Relaxed structures: FeCo2AlC

Biaxial strain was applied to FeCo2AlC in the (100) plane. Positive strain is tensile. The atoms and the rest of the lattice relaxed, so that the only stress is the imposed one.

FeCo2AlC (P4/mmm), spin-polarized, relaxed in PBEsol:
{"group": "P4/mmm", "cell": {"a": 3.679, "c": 3.692}, "sites": [["Al", "1c", 0.5, 0.5, 0], ["C", "1b", 0, 0, 0.5], ["Co", "2e", 0, 0.5, 0.5], ["Fe", "1a", 0, 0, 0]]}

FeCo2AlC (P4/mmm), -2% biaxial strain in the (100) plane, spin-polarized, relaxed in r2SCAN:
{"group": "Pmmm", "cell": {"a": 3.65, "b": 3.684, "c": 3.802}, "sites": [["Al", "1g", 0, 0.5, 0.5], ["C", "1b", 0.5, 0, 0], ["Co", "1d", 0.5, 0, 0.5], ["Co", "1f", 0.5, 0.5, 0], ["Fe", "1a", 0, 0, 0]]}

FeCo2AlC (P4/mmm), -2% biaxial strain in the (100) plane, spin-polarized, relaxed in PBEsol:
{"group": "Pmmm", "cell": {"a": 3.605, "b": 3.618, "c": 3.715}, "sites": [["Al", "1d", 0.5, 0, 0.5], ["C", "1e", 0, 0.5, 0], ["Co", "1f", 0.5, 0.5, 0], ["Co", "1g", 0, 0.5, 0.5], ["Fe", "1a", 0, 0, 0]]}

FeCo2AlC (P4/mmm), -2% biaxial strain in the (100) plane, spin-polarized, relaxed in HSE06 (doubtful):
{"group": "Pmmm", "cell": {"a": 3.658, "b": 3.704, "c": 3.883}, "sites": [["Al", "1g", 0, 0.5, 0.5], ["C", "1b", 0.5, 0, 0], ["Co", "1d", 0.5, 0, 0.5], ["Co", "1f", 0.5, 0.5, 0], ["Fe", "1a", 0, 0, 0]]}

FeCo2AlC (P4/mmm), -1% biaxial strain in the (100) plane, spin-polarized, relaxed in r2SCAN:
{"group": "Pmmm", "cell": {"a": 3.687, "b": 3.722, "c": 3.78}, "sites": [["Al", "1g", 0, 0.5, 0.5], ["C", "1b", 0.5, 0, 0], ["Co", "1d", 0.5, 0, 0.5], ["Co", "1f", 0.5, 0.5, 0], ["Fe", "1a", 0, 0, 0]]}

FeCo2AlC (P4/mmm), -1% biaxial strain in the (100) plane, spin-polarized, relaxed in PBEsol:
{"group": "Pmmm", "cell": {"a": 3.642, "b": 3.655, "c": 3.697}, "sites": [["Al", "1d", 0.5, 0, 0.5], ["C", "1e", 0, 0.5, 0], ["Co", "1f", 0.5, 0.5, 0], ["Co", "1g", 0, 0.5, 0.5], ["Fe", "1a", 0, 0, 0]]}

FeCo2AlC (P4/mmm), -1% biaxial strain in the (100) plane, spin-polarized, relaxed in HSE06 (doubtful):
{"group": "Pmmm", "cell": {"a": 3.696, "b": 3.742, "c": 3.863}, "sites": [["Al", "1g", 0, 0.5, 0.5], ["C", "1b", 0.5, 0, 0], ["Co", "1d", 0.5, 0, 0.5], ["Co", "1f", 0.5, 0.5, 0], ["Fe", "1a", 0, 0, 0]]}

FeCo2AlC (P4/mmm), +1% biaxial strain in the (100) plane, spin-polarized, relaxed in r2SCAN:
{"group": "Pmmm", "cell": {"a": 3.739, "b": 3.762, "c": 3.797}, "sites": [["Al", "1d", 0.5, 0, 0.5], ["C", "1e", 0, 0.5, 0], ["Co", "1f", 0.5, 0.5, 0], ["Co", "1g", 0, 0.5, 0.5], ["Fe", "1a", 0, 0, 0]]}

FeCo2AlC (P4/mmm), +1% biaxial strain in the (100) plane, spin-polarized, relaxed in PBEsol:
{"group": "Pmmm", "cell": {"a": 3.661, "b": 3.716, "c": 3.729}, "sites": [["Al", "1f", 0.5, 0.5, 0], ["C", "1c", 0, 0, 0.5], ["Co", "1d", 0.5, 0, 0.5], ["Co", "1g", 0, 0.5, 0.5], ["Fe", "1a", 0, 0, 0]]}

FeCo2AlC (P4/mmm), +1% biaxial strain in the (100) plane, spin-polarized, relaxed in HSE06 (doubtful: the reference from which the result counts may be unsound):
{"group": "Pmmm", "cell": {"a": 3.77, "b": 3.797, "c": 3.818}, "sites": [["Al", "1g", 0, 0.5, 0.5], ["C", "1b", 0.5, 0, 0], ["Co", "1d", 0.5, 0, 0.5], ["Co", "1f", 0.5, 0.5, 0], ["Fe", "1a", 0, 0, 0]]}

FeCo2AlC (P4/mmm), +2% biaxial strain in the (100) plane, spin-polarized, relaxed in r2SCAN:
{"group": "Pmmm", "cell": {"a": 3.719, "b": 3.799, "c": 3.834}, "sites": [["Al", "1d", 0.5, 0, 0.5], ["C", "1e", 0, 0.5, 0], ["Co", "1f", 0.5, 0.5, 0], ["Co", "1g", 0, 0.5, 0.5], ["Fe", "1a", 0, 0, 0]]}

FeCo2AlC (P4/mmm), +2% biaxial strain in the (100) plane, spin-polarized, relaxed in PBEsol:
{"group": "Pmmm", "cell": {"a": 3.644, "b": 3.752, "c": 3.766}, "sites": [["Al", "1f", 0.5, 0.5, 0], ["C", "1c", 0, 0, 0.5], ["Co", "1d", 0.5, 0, 0.5], ["Co", "1g", 0, 0.5, 0.5], ["Fe", "1a", 0, 0, 0]]}

FeCo2AlC (P4/mmm), +2% biaxial strain in the (100) plane, other dimensions held, spin-polarized, relaxed in r2SCAN:
{"group": "Pmmm", "cell": {"a": 3.759, "b": 3.799, "c": 3.834}, "sites": [["Al", "1d", 0.5, 0, 0.5], ["C", "1e", 0, 0.5, 0], ["Co", "1f", 0.5, 0.5, 0], ["Co", "1g", 0, 0.5, 0.5], ["Fe", "1a", 0, 0, 0]]}

FeCo2AlC (P4/mmm), +2% biaxial strain in the (100) plane, other dimensions held, spin-polarized, relaxed in PBEsol:
{"group": "Pmmm", "cell": {"a": 3.679, "b": 3.752, "c": 3.766}, "sites": [["Al", "1f", 0.5, 0.5, 0], ["C", "1c", 0, 0, 0.5], ["Co", "1d", 0.5, 0, 0.5], ["Co", "1g", 0, 0.5, 0.5], ["Fe", "1a", 0, 0, 0]]}

FeCo2AlC (P4/mmm), +2% biaxial strain in the (100) plane, other dimensions held, spin-polarized, relaxed in HSE06 (doubtful: the reference from which the result counts may be unsound):
{"group": "Pmmm", "cell": {"a": 3.78, "b": 3.808, "c": 3.856}, "sites": [["Al", "1d", 0.5, 0, 0.5], ["C", "1e", 0, 0.5, 0], ["Co", "1f", 0.5, 0.5, 0], ["Co", "1g", 0, 0.5, 0.5], ["Fe", "1a", 0, 0, 0]]}
